Relaxed structures: HfSi

Hydrostatic pressure was applied to HfSi. The atoms and the lattice relaxed at each pressure.

HfSi (Pnma), at 2.5 GPa, relaxed in r2SCAN (our DFT code):
{"group": "Pnma", "cell": {"a": 6.827, "b": 3.754, "c": 5.202}, "sites": [["Hf", "4c", 0.1754, 0.25, 0.1259], ["Si", "4c", 0.0429, 0.25, 0.6389]]}

HfSi (Pnma), at 2.5 GPa, relaxed in PBEsol (our DFT code):
{"group": "Pnma", "cell": {"a": 6.786, "b": 3.738, "c": 5.179}, "sites": [["Hf", "4c", 0.1754, 0.25, 0.1262], ["Si", "4c", 0.0431, 0.25, 0.64]]}

HfSi (Pnma), at 2.5 GPa, relaxed in r2SCAN-L (VASP):
{"group": "Pnma", "cell": {"a": 6.831, "b": 3.753, "c": 5.196}, "sites": [["Hf", "4c", 0.1754, 0.25, 0.1255], ["Si", "4c", 0.043, 0.25, 0.6391]]}

HfSi (Pnma), at 5 GPa, relaxed in r2SCAN (our DFT code):
{"group": "Pnma", "cell": {"a": 6.792, "b": 3.735, "c": 5.18}, "sites": [["Hf", "4c", 0.1752, 0.25, 0.1257], ["Si", "4c", 0.0429, 0.25, 0.6387]]}

HfSi (Pnma), at 5 GPa, relaxed in PBEsol (our DFT code):
{"group": "Pnma", "cell": {"a": 6.752, "b": 3.72, "c": 5.157}, "sites": [["Hf", "4c", 0.1752, 0.25, 0.1261], ["Si", "4c", 0.0431, 0.25, 0.6398]]}

HfSi (Pnma), at 5 GPa, relaxed in r2SCAN-L (VASP):
{"group": "Pnma", "cell": {"a": 6.796, "b": 3.734, "c": 5.174}, "sites": [["Hf", "4c", 0.1753, 0.25, 0.1253], ["Si", "4c", 0.043, 0.25, 0.6388]]}

HfSi (Pnma), at 7.5 GPa, relaxed in r2SCAN (our DFT code):
{"group": "Pnma", "cell": {"a": 6.759, "b": 3.717, "c": 5.159}, "sites": [["Hf", "4c", 0.1751, 0.25, 0.1256], ["Si", "4c", 0.0429, 0.25, 0.6386]]}

HfSi (Pnma), at 7.5 GPa, relaxed in PBEsol (our DFT code):
{"group": "Pnma", "cell": {"a": 6.719, "b": 3.703, "c": 5.136}, "sites": [["Hf", "4c", 0.1751, 0.25, 0.1259], ["Si", "4c", 0.043, 0.25, 0.6397]]}

HfSi (Pnma), at 7.5 GPa, relaxed in r2SCAN-L (VASP):
{"group": "Pnma", "cell": {"a": 6.763, "b": 3.716, "c": 5.153}, "sites": [["Hf", "4c", 0.1751, 0.25, 0.1252], ["Si", "4c", 0.0429, 0.25, 0.6386]]}

HfSi (Pnma), at 7.5 GPa, relaxed in r2SCAN+SOC (our DFT code):
{"group": "Pnma", "cell": {"a": 6.754, "b": 3.715, "c": 5.155}, "sites": [["Hf", "4c", 0.1751, 0.25, 0.1255], ["Si", "4c", 0.0429, 0.25, 0.6388]]}

HfSi (Pnma), at 7.5 GPa, relaxed in HSE06 (our DFT code):
{"group": "Pnma", "cell": {"a": 6.769, "b": 3.722, "c": 5.165}, "sites": [["Hf", "4c", 0.175, 0.25, 0.1255], ["Si", "4c", 0.0431, 0.25, 0.6392]]}
